SrPb2Ti3O9 (P4mm)

The starting structure is that of PbTiO3 (P4mm), with 1/3 of the Pb replaced by Sr in one ordered arrangement.

Structure relaxed by PBE in the program VASP. Relaxed separately: the machine-learned potential MACE-MPA-0.

Computing times, on virtual CPUs of a shared server
Method | k-points | One run
PBE (VASP) | 6×6×2 | 2.1 min on 2 CPUs
HSE06 (VASP) | 4×4×1 | 9.1 min on 4 CPUs
MACE-MPA-0 | n/a | under 1 s on 1 CPU
One run is the wall time to compute the 15-atom cell from scratch, at fixed geometry with those k-points, plus any analysis of its bands, orbitals and charges, which differs between methods.

A static permittivity above about 25 can be sensitive to the pseudopotential for Ti. Programs then differ by 10 to 40%, and two that agree can share an error.

Formation energy (eV/atom): PBE gives −2.600
Mean static permittivity: PBE gives 47.4
Bulk modulus (GPa): PBE gives 59, MACE-MPA-0 gives 63
Mean electronic permittivity: PBE gives 5.98
Shear modulus (GPa): PBE gives 34, MACE-MPA-0 gives 35

mBJ in the program VASP has no result, as it failed a test of convergence.

At 0 K, PBE finds no imaginary vibration at the zone centre.

data_SrPb2Ti3O9
_symmetry_space_group_name_H-M 'P4mm'
_symmetry_Int_Tables_number 99
_cell_length_a 3.857
_cell_length_b 3.857
_cell_length_c 13.613
_cell_angle_alpha 90
_cell_angle_beta 90
_cell_angle_gamma 90
loop_
_atom_site_label
_atom_site_fract_x
_atom_site_fract_y
_atom_site_fract_z
O1 0 0.5 0.1638
O2 0.5 0.5 0.3287
O3 0 0.5 0.4983
O4 0.5 0.5 0.6607
O5 0 0.5 0.8313
O6 0.5 0.5 0.9913
Ti1 0.5 0.5 0.1981
Ti2 0.5 0.5 0.5301
Ti3 0.5 0.5 0.8621
Sr1 0 0 0.0459
Pb1 0 0 0.3771
Pb2 0 0 0.7096

Sr has 8 O at 2.51 to 2.83 Å; Ti has 5 O at 1.76 to 1.98 Å; Pb has 8 O at 2.54 to 2.81 Å.